Relaxed structures: TiAuAl

Biaxial strain was applied to TiAuAl in the (10-10) plane. Positive strain is tensile. The atoms and the rest of the lattice relaxed, so that the only stress is the imposed one.

TiAuAl (P63/mmc), relaxed in r2SCAN (our DFT code):
{"group": "P6_3/mmc", "cell": {"a": 4.419, "c": 5.754}, "sites": [["Al", "2d", "1/3", "2/3", 0.75], ["Au", "2c", "1/3", "2/3", 0.25], ["Ti", "2a", 0, 0, 0]]}

TiAuAl (P63/mmc), relaxed in PBEsol (our DFT code):
{"group": "P6_3/mmc", "cell": {"a": 4.409, "c": 5.681}, "sites": [["Al", "2d", "1/3", "2/3", 0.75], ["Au", "2c", "1/3", "2/3", 0.25], ["Ti", "2a", 0, 0, 0]]}

TiAuAl (P63/mmc), relaxed in r2SCAN+SOC (our DFT code):
{"group": "P6_3/mmc", "cell": {"a": 4.405, "c": 5.76}, "sites": [["Al", "2d", "1/3", "2/3", 0.75], ["Au", "2c", "1/3", "2/3", 0.25], ["Ti", "2a", 0, 0, 0]]}

TiAuAl (P63/mmc), relaxed in MS-PBEl (VASP):
{"group": "P6_3/mmc", "cell": {"a": 4.416, "c": 5.756}, "sites": [["Al", "2d", "1/3", "2/3", 0.75], ["Au", "2c", "1/3", "2/3", 0.25], ["Ti", "2a", 0, 0, 0]]}

TiAuAl (P63/mmc), relaxed in HSE06 (our DFT code):
{"group": "P6_3/mmc", "cell": {"a": 4.404, "c": 5.788}, "sites": [["Al", "2d", "1/3", "2/3", 0.75], ["Au", "2c", "1/3", "2/3", 0.25], ["Ti", "2a", 0, 0, 0]]}

TiAuAl (P63/mmc), -1.5% biaxial strain in the (10-10) plane, relaxed in r2SCAN (our DFT code):
{"group": "Cmcm", "cell": {"a": 4.352, "b": 7.747, "c": 5.668}, "sites": [["Al", "4c", 0, 0.3336, 0.25], ["Au", "4c", 0, 0.3349, 0.75], ["Ti", "4a", 0, 0, 0]]}

TiAuAl (P63/mmc), -1.5% biaxial strain in the (10-10) plane, relaxed in PBEsol (our DFT code):
{"group": "Cmcm", "cell": {"a": 4.343, "b": 7.73, "c": 5.596}, "sites": [["Al", "4c", 0, 0.3338, 0.25], ["Au", "4c", 0, 0.3346, 0.75], ["Ti", "4a", 0, 0, 0]]}

TiAuAl (P63/mmc), -1.5% biaxial strain in the (10-10) plane, relaxed in r2SCAN+SOC (our DFT code):
{"group": "Cmcm", "cell": {"a": 4.339, "b": 7.723, "c": 5.673}, "sites": [["Al", "4c", 0, 0.3334, 0.25], ["Au", "4c", 0, 0.3351, 0.75], ["Ti", "4a", 0, 0, 0]]}

TiAuAl (P63/mmc), -1.5% biaxial strain in the (10-10) plane, relaxed in MS-PBEl (VASP):
{"group": "Cmcm", "cell": {"a": 4.35, "b": 7.747, "c": 5.67}, "sites": [["Al", "4c", 0, 0.3334, 0.25], ["Au", "4c", 0, 0.3352, 0.75], ["Ti", "4a", 0, 0, 0]]}

TiAuAl (P63/mmc), -1.5% biaxial strain in the (10-10) plane, relaxed in HSE06 (our DFT code):
{"group": "Cmcm", "cell": {"a": 4.338, "b": 7.719, "c": 5.702}, "sites": [["Al", "4c", 0, 0.3335, 0.25], ["Au", "4c", 0, 0.335, 0.75], ["Ti", "4a", 0, 0, 0]]}

TiAuAl (P63/mmc), -0.75% biaxial strain in the (10-10) plane, relaxed in r2SCAN (our DFT code):
{"group": "Cmcm", "cell": {"a": 4.385, "b": 7.699, "c": 5.711}, "sites": [["Al", "4c", 0, 0.3335, 0.25], ["Au", "4c", 0, 0.3341, 0.75], ["Ti", "4a", 0, 0, 0]]}

TiAuAl (P63/mmc), -0.75% biaxial strain in the (10-10) plane, relaxed in PBEsol (our DFT code):
{"group": "Cmcm", "cell": {"a": 4.376, "b": 7.682, "c": 5.639}, "sites": [["Al", "4c", 0, 0.3336, 0.25], ["Au", "4c", 0, 0.334, 0.75], ["Ti", "4a", 0, 0, 0]]}

TiAuAl (P63/mmc), -0.75% biaxial strain in the (10-10) plane, relaxed in r2SCAN+SOC (our DFT code):
{"group": "Cmcm", "cell": {"a": 4.372, "b": 7.675, "c": 5.717}, "sites": [["Al", "4c", 0, 0.3334, 0.25], ["Au", "4c", 0, 0.3342, 0.75], ["Ti", "4a", 0, 0, 0]]}

TiAuAl (P63/mmc), -0.75% biaxial strain in the (10-10) plane, relaxed in MS-PBEl (VASP):
{"group": "Cmcm", "cell": {"a": 4.383, "b": 7.696, "c": 5.713}, "sites": [["Al", "4c", 0, 0.3334, 0.25], ["Au", "4c", 0, 0.3342, 0.75], ["Ti", "4a", 0, 0, 0]]}

TiAuAl (P63/mmc), -0.75% biaxial strain in the (10-10) plane, relaxed in HSE06 (our DFT code):
{"group": "Cmcm", "cell": {"a": 4.371, "b": 7.672, "c": 5.746}, "sites": [["Al", "4c", 0, 0.3335, 0.25], ["Au", "4c", 0, 0.3342, 0.75], ["Ti", "4a", 0, 0, 0]]}

TiAuAl (P63/mmc), +0.75% biaxial strain in the (10-10) plane, relaxed in r2SCAN (our DFT code):
{"group": "Cmcm", "cell": {"a": 4.452, "b": 7.609, "c": 5.797}, "sites": [["Al", "4c", 0, 0.3332, 0.25], ["Au", "4c", 0, 0.3325, 0.75], ["Ti", "4a", 0, 0, 0]]}

TiAuAl (P63/mmc), +0.75% biaxial strain in the (10-10) plane, relaxed in PBEsol (our DFT code):
{"group": "Cmcm", "cell": {"a": 4.443, "b": 7.594, "c": 5.724}, "sites": [["Al", "4c", 0, 0.3331, 0.25], ["Au", "4c", 0, 0.3326, 0.75], ["Ti", "4a", 0, 0, 0]]}

TiAuAl (P63/mmc), +0.75% biaxial strain in the (10-10) plane, relaxed in r2SCAN+SOC (our DFT code):
{"group": "Cmcm", "cell": {"a": 4.438, "b": 7.588, "c": 5.803}, "sites": [["Al", "4c", 0, 0.3333, 0.25], ["Au", "4c", 0, 0.3324, 0.75], ["Ti", "4a", 0, 0, 0]]}

TiAuAl (P63/mmc), +0.75% biaxial strain in the (10-10) plane, relaxed in MS-PBEl (VASP):
{"group": "Cmcm", "cell": {"a": 4.449, "b": 7.606, "c": 5.799}, "sites": [["Al", "4c", 0, 0.3333, 0.25], ["Au", "4c", 0, 0.3324, 0.75], ["Ti", "4a", 0, 0, 0]]}

TiAuAl (P63/mmc), +0.75% biaxial strain in the (10-10) plane, relaxed in HSE06 (our DFT code):
{"group": "Cmcm", "cell": {"a": 4.437, "b": 7.589, "c": 5.832}, "sites": [["Al", "4c", 0, 0.3333, 0.25], ["Au", "4c", 0, 0.3324, 0.75], ["Ti", "4a", 0, 0, 0]]}

TiAuAl (P63/mmc), +1.5% biaxial strain in the (10-10) plane, relaxed in r2SCAN (our DFT code):
{"group": "Cmcm", "cell": {"a": 4.485, "b": 7.568, "c": 5.84}, "sites": [["Al", "4c", 0, 0.3331, 0.25], ["Au", "4c", 0, 0.3317, 0.75], ["Ti", "4a", 0, 0, 0]]}

TiAuAl (P63/mmc), +1.5% biaxial strain in the (10-10) plane, relaxed in PBEsol (our DFT code):
{"group": "Cmcm", "cell": {"a": 4.476, "b": 7.553, "c": 5.767}, "sites": [["Al", "4c", 0, 0.3328, 0.25], ["Au", "4c", 0, 0.3319, 0.75], ["Ti", "4a", 0, 0, 0]]}

TiAuAl (P63/mmc), +1.5% biaxial strain in the (10-10) plane, relaxed in r2SCAN+SOC (our DFT code):
{"group": "Cmcm", "cell": {"a": 4.471, "b": 7.548, "c": 5.846}, "sites": [["Al", "4c", 0, 0.3333, 0.25], ["Au", "4c", 0, 0.3315, 0.75], ["Ti", "4a", 0, 0, 0]]}

TiAuAl (P63/mmc), +1.5% biaxial strain in the (10-10) plane, relaxed in MS-PBEl (VASP):
{"group": "Cmcm", "cell": {"a": 4.482, "b": 7.566, "c": 5.842}, "sites": [["Al", "4c", 0, 0.3333, 0.25], ["Au", "4c", 0, 0.3315, 0.75], ["Ti", "4a", 0, 0, 0]]}

TiAuAl (P63/mmc), +1.5% biaxial strain in the (10-10) plane, relaxed in HSE06 (our DFT code):
{"group": "Cmcm", "cell": {"a": 4.47, "b": 7.553, "c": 5.876}, "sites": [["Al", "4c", 0, 0.3333, 0.25], ["Au", "4c", 0, 0.3316, 0.75], ["Ti", "4a", 0, 0, 0]]}

TiAuAl (P63/mmc), +1.5% biaxial strain in the (10-10) plane, other dimensions held, relaxed in r2SCAN (our DFT code):
{"group": "Cmcm", "cell": {"a": 4.485, "b": 7.653, "c": 5.84}, "sites": [["Al", "4c", 0, 0.3332, 0.25], ["Au", "4c", 0, 0.3324, 0.75], ["Ti", "4a", 0, 0, 0]]}

TiAuAl (P63/mmc), +1.5% biaxial strain in the (10-10) plane, other dimensions held, relaxed in PBEsol (our DFT code):
{"group": "Cmcm", "cell": {"a": 4.476, "b": 7.637, "c": 5.767}, "sites": [["Al", "4c", 0, 0.3331, 0.25], ["Au", "4c", 0, 0.3325, 0.75], ["Ti", "4a", 0, 0, 0]]}

TiAuAl (P63/mmc), +1.5% biaxial strain in the (10-10) plane, other dimensions held, relaxed in r2SCAN+SOC (our DFT code):
{"group": "Cmcm", "cell": {"a": 4.471, "b": 7.63, "c": 5.846}, "sites": [["Al", "4c", 0, 0.3334, 0.25], ["Au", "4c", 0, 0.3322, 0.75], ["Ti", "4a", 0, 0, 0]]}

TiAuAl (P63/mmc), +1.5% biaxial strain in the (10-10) plane, other dimensions held, relaxed in MS-PBEl (VASP):
{"group": "Cmcm", "cell": {"a": 4.482, "b": 7.649, "c": 5.842}, "sites": [["Al", "4c", 0, 0.3334, 0.25], ["Au", "4c", 0, 0.3322, 0.75], ["Ti", "4a", 0, 0, 0]]}

TiAuAl (P63/mmc), +1.5% biaxial strain in the (10-10) plane, other dimensions held, relaxed in HSE06 (our DFT code):
{"group": "Cmcm", "cell": {"a": 4.47, "b": 7.627, "c": 5.876}, "sites": [["Al", "4c", 0, 0.3334, 0.25], ["Au", "4c", 0, 0.3322, 0.75], ["Ti", "4a", 0, 0, 0]]}
